Relaxed structures: Rb2Li2SiO4

In Rb2Li2SiO4, a fraction x of the Rb atoms was replaced by Cs. Every composition used one cell of 18 atoms with 4 of these sites, and the atoms and the lattice relaxed.

Rb2Li2SiO4 (P-1), relaxed in r2SCAN (VASP):
{"group": "P-1", "cell": {"a": 5.459, "b": 5.637, "c": 8.664, "alpha": 83.62, "beta": 74.78, "gamma": 85.91}, "sites": [["Li", "2i", 0.1971, 0.5915, 0.4199], ["Li", "2i", 0.4274, 0.185, 0.4394], ["O", "2i", 0.1394, 0.3577, 0.613], ["O", "2i", 0.2301, 0.206, 0.903], ["O", "2i", 0.4189, 0.866, 0.3812], ["O", "2i", 0.4995, 0.5603, 0.7185], ["Rb", "2i", 0.0251, 0.1521, 0.2654], ["Rb", "2i", 0.2909, 0.7254, 0.0206], ["Si", "2i", 0.3536, 0.3139, 0.7201]]}

Rb2Li2SiO4 (P-1), relaxed in PBEsol (VASP):
{"group": "P-1", "cell": {"a": 5.462, "b": 5.639, "c": 8.627, "alpha": 83.47, "beta": 74.71, "gamma": 85.64}, "sites": [["Li", "2i", 0.1976, 0.5939, 0.4192], ["Li", "2i", 0.4287, 0.1866, 0.4385], ["O", "2i", 0.1383, 0.3574, 0.6137], ["O", "2i", 0.2274, 0.2034, 0.9074], ["O", "2i", 0.418, 0.8684, 0.3796], ["O", "2i", 0.4981, 0.5596, 0.7215], ["Rb", "2i", 0.0248, 0.1514, 0.2645], ["Rb", "2i", 0.2914, 0.7258, 0.0207], ["Si", "2i", 0.3522, 0.3122, 0.7226]]}

CsRb3Li4Si2O8 (P1), relaxed in PBEsol (VASP):
18
Lattice="5.4878 -0.0192 0.0158 0.4045 5.6618 0.015 2.2411 0.8187 8.3727" pbc="T T T"
Rb 1.94 4.108 0.165
O 4.77 4.566 0.827
Cs 0.807 1.097 2.206
O 3.54 2.727 2.355
Si 4.456 4.107 2.361
O 3.526 5.21 3.218
O 5.846 3.935 3.279
Li 2.265 3.703 3.527
Li 3.427 1.409 3.682
Li 4.726 5.051 4.731
Li 5.871 2.762 4.889
O 2.284 2.532 5.134
O 4.624 1.249 5.21
Si 3.672 2.353 6.045
O 4.582 3.739 6.059
Rb 7.352 5.402 6.173
O 3.34 1.872 7.565
Rb 6.173 2.33 8.207

CsRbLi2SiO4 (P-1), relaxed in PBEsol (VASP):
{"group": "P-1", "cell": {"a": 5.517, "b": 5.717, "c": 8.761, "alpha": 83.26, "beta": 75.01, "gamma": 86.43}, "sites": [["Cs", "2i", 0.027, 0.1544, 0.2642], ["Li", "2i", 0.1984, 0.5936, 0.4191], ["Li", "2i", 0.4312, 0.1874, 0.4378], ["O", "2i", 0.141, 0.3598, 0.6108], ["O", "2i", 0.2261, 0.2038, 0.9014], ["O", "2i", 0.4259, 0.8655, 0.3807], ["O", "2i", 0.4985, 0.4446, 0.2797], ["Rb", "2i", 0.2965, 0.726, 0.019], ["Si", "2i", 0.3516, 0.3132, 0.7194]]}

Cs3RbLi4Si2O8 (P1), relaxed in PBEsol (VASP):
18
Lattice="5.5376 -0.0466 0.0146 0.38 5.7213 0.0321 2.2553 0.8437 8.618" pbc="T T T"
Rb 1.947 4.211 0.18
O 4.849 4.565 0.961
Cs 0.812 1.106 2.368
O 3.554 2.772 2.494
Si 4.493 4.136 2.494
O 3.56 5.266 3.314
O 5.873 3.963 3.43
Li 2.271 3.741 3.643
Li 3.454 1.424 3.787
Li 4.718 5.101 4.869
Li 5.899 2.788 5.032
O 2.288 2.548 5.248
O 4.632 1.28 5.302
Si 3.681 2.368 6.16
O 4.571 3.768 6.199
Cs 7.37 5.4 6.34
O 3.364 1.847 7.672
Cs 6.219 2.382 8.49

Cs2Li2SiO4 (P-1), relaxed in r2SCAN (VASP):
{"group": "P-1", "cell": {"a": 5.558, "b": 5.753, "c": 9.294, "alpha": 84.1, "beta": 76.56, "gamma": 87.37}, "sites": [["Cs", "2i", 0.0169, 0.1522, 0.2863], ["Cs", "2i", 0.2878, 0.7327, 0.0168], ["Li", "2i", 0.1988, 0.5878, 0.4216], ["Li", "2i", 0.4332, 0.1853, 0.4391], ["O", "2i", 0.1489, 0.3583, 0.5992], ["O", "2i", 0.2373, 0.206, 0.8698], ["O", "2i", 0.424, 0.8591, 0.3901], ["O", "2i", 0.4952, 0.442, 0.2943], ["Si", "2i", 0.359, 0.3164, 0.7023]]}

Cs2Li2SiO4 (P-1), relaxed in PBEsol (VASP):
{"group": "P-1", "cell": {"a": 5.54, "b": 5.725, "c": 9.206, "alpha": 84.17, "beta": 76.42, "gamma": 87.17}, "sites": [["Cs", "2i", 0.0157, 0.1508, 0.2847], ["Cs", "2i", 0.289, 0.7323, 0.0164], ["Li", "2i", 0.1968, 0.5901, 0.4195], ["Li", "2i", 0.4334, 0.187, 0.439], ["O", "2i", 0.1486, 0.3583, 0.6], ["O", "2i", 0.234, 0.2031, 0.8752], ["O", "2i", 0.421, 0.8614, 0.3885], ["O", "2i", 0.4953, 0.441, 0.2897], ["Si", "2i", 0.3585, 0.3153, 0.7056]]}
